Crystal record: NbWPt2 (Pmmm)

This crystal was derived from NbWIr2 (Pmmm) by replacing Ir by Pt.

r2SCAN: meta-GGA DFT (our DFT code), gave the structure
PBEsol: plane-wave DFT (our DFT code), relaxed for itself

Computing times, on virtual CPUs of a shared AMD EPYC server
Method | k-points | One run
r2SCAN (our DFT code) | 15×11×7 | 62 s on 1 CPU
PBEsol (our DFT code) | 15×11×7 | 39 s on 1 CPU
OFR2 (VASP) | 15×11×7 | not given
SCAN (GPAW) | 15×11×7 | not given
HSE06 (our DFT code) | 12×9×6 | 54 s on 4 CPUs
RPA@r2SCAN (VASP) | n/a | not given
PBEsol+DMFT (w2dynamics) | 14×10×8 | not given
One run is the wall time to compute the 4-atom cell from scratch, at fixed geometry with those k-points, plus any analysis of its bands, orbitals and charges, which differs between methods. The RPA's time for a cell covers about twenty starts of its program, on the primitive cell and several k-meshes, which count as one run. DMFT's k-points and times are for primitive cells, which can have fewer atoms, and one run covers its bands and all the iterations of its loop.

The plasma energy is the unscreened one, from the bands' slopes on the Fermi surface, which was sampled on a fine grid of its own, and not on the k-mesh. It is not the plasmon's energy, which is shifted by transitions between bands. Among metals that have been measured, Drude fits to optical data mostly come within 10% of such values for simple and noble metals. They are up to about 40% lower for transition metals and their compounds, and lower still for strongly correlated ones. The mean over directions is a root mean square. Spin-orbit coupling can matter with Pt and W: in tests on metals with 5d elements, it lowered the plasma energy by 5% typically and 17% at most. The resistivity is only the part that phonons cause in a perfect, ordered crystal, by the Boltzmann equation with harmonic phonons and no thermal expansion. In tests, half of 74 compounds measured 1.1 to 2 times r2SCAN's value, or 1.2 to 2.1 times PBEsol's, in part from their defects. A quarter measured more, carbides often several times as much, and a few about a third less than was computed. Spin-orbit coupling is left out, and can matter with Pt or W: in tests with Ta, W, Re, Ir and Pt, leaving it out put the resistivity 4 to 36% low. The mean over directions is the inverse of the mean conductivity, and is near a polycrystal's value.

The crystal is orthorhombic (Pmmm). Its primitive cell in extended XYZ format, in Å:
4
Lattice="2.7604 0 0 0 4.1152 0 0 0 5.5286" pbc="T T T"
Nb 0 0 0
W 0 0 2.764
Pt 1.38 2.058 1.407
Pt 1.38 2.058 4.122

At 0 K, r2SCAN finds no imaginary vibration in a supercell of 120 atoms, though the machine-learned potential SevenNet-0 finds a vibration that is very soft or unstable. The RPA's numerical error is about 5 meV per atom in a crystal with a clear gap and 15 in one without, or at times three times that, so it doesn't resolve smaller differences. In RPA@r2SCAN (VASP), at the r2SCAN geometry, this crystal's formation energy from the elements is −0.444 eV/atom.

Property | Method and value
Formation energy (eV/atom) | r2SCAN gives −0.444, PBEsol gives −0.446
Volume per atom (Å³) | r2SCAN gives 15.70, PBEsol gives 15.45
Resistivity from phonons at 300 K (mean over directions), in μΩ cm | r2SCAN gives 21.7, PBEsol gives 18.0
Drude plasma energy (mean over directions), in eV | r2SCAN gives 5.86, PBEsol gives 6.11

It has no band gap in r2SCAN, and the states at the Fermi level are mainly W d, Pt d and Nb d. It has none in HSE06 either. Dynamical mean-field theory (PBEsol+DMFT in w2dynamics; U = 3 eV and J = 0.48 eV on Nb d) describes the paramagnet at 600 K. Such results depend on U and J. The paramagnet is a Fermi liquid. It has a mass enhancement of 1.0 and no large unscreened d moment.